Trigonal MgCd3S2Te2 from first principles

The starting structure is that of CdTe (F-43m), with 1/4 of the Cd replaced by Mg and 1/2 of the Te replaced by S in one ordered arrangement.

Method
The geometry is from PBEsol (VASP, 450 eV cutoff) under symmetry constraints. Single-point runs followed with r2SCAN (VASP). Values from the machine-learned potential PET-OMAD-S follow a separate relaxation.

Computing times, on virtual CPUs of a shared server
Method | k-points | Work | Runs | Total CPU time
PBEsol (VASP) | 2×3×1 or 7×7×7 | 5 cells of 8 to 40 atoms, relaxed, some with phonons and elastic constants | 65 | 21 h
r2SCAN (VASP) | 2×3×1 or 7×7×7 | 5 cells of 8 to 40 atoms, fixed geometry | 5 | 5.7 h
PET-OMAD-S | n/a | 5 cells of 8 to 40 atoms, relaxed, some with phonons and elastic constants | 97 | 1 min
This crystal was computed as one of a series. A total includes any relaxation, mostly from another method's geometry, and further runs for band edges, spin states, other properties or references, whose cells and meshes can differ.

Spin-orbit coupling is left out of the properties listed below, though the crystal holds Te. The formation energy's elemental references include the S8 molecule.

Structure
The crystal is trigonal (R3m). Its primitive cell in extended XYZ format, in Å:
8
Lattice="-4.3385 0 0 2.1693 -3.7573 0 2.1693 1.2524 14.1714" pbc="T T T"
Mg -2.169 -1.252 6.713
S -2.169 -1.252 4.28
S 0 -2.505 1.052
Cd 0 0 0.347
Cd 0 0 10.573
Cd 0 -2.505 3.58
Te 0 -2.505 11.716
Te 0 0 7.796

Mg has 1 S at 2.43 and 3 Te at 2.73 Å.

Properties
Band gap (eV): PBEsol gives 0.07, r2SCAN gives 0.56
Formation energy (eV/atom): PBEsol gives −0.589, PET-OMAD-S gives −0.597
Volume per atom (Å³): PBEsol gives 28.88, PET-OMAD-S gives 28.81
Bulk modulus (GPa): PBEsol gives 48, PET-OMAD-S gives 47
Shear modulus (GPa): PBEsol gives 14, PET-OMAD-S gives 14
Debye temperature from elasticity (K): PBEsol gives 187, PET-OMAD-S gives 188
Highest TO phonon at Γ (cm⁻¹): PBEsol gives 361, PET-OMAD-S gives 356

The PBEsol gap is so narrow that the bands may be crossed or inverted.

Stability
At 0 K, PBEsol finds no imaginary vibration at the zone centre.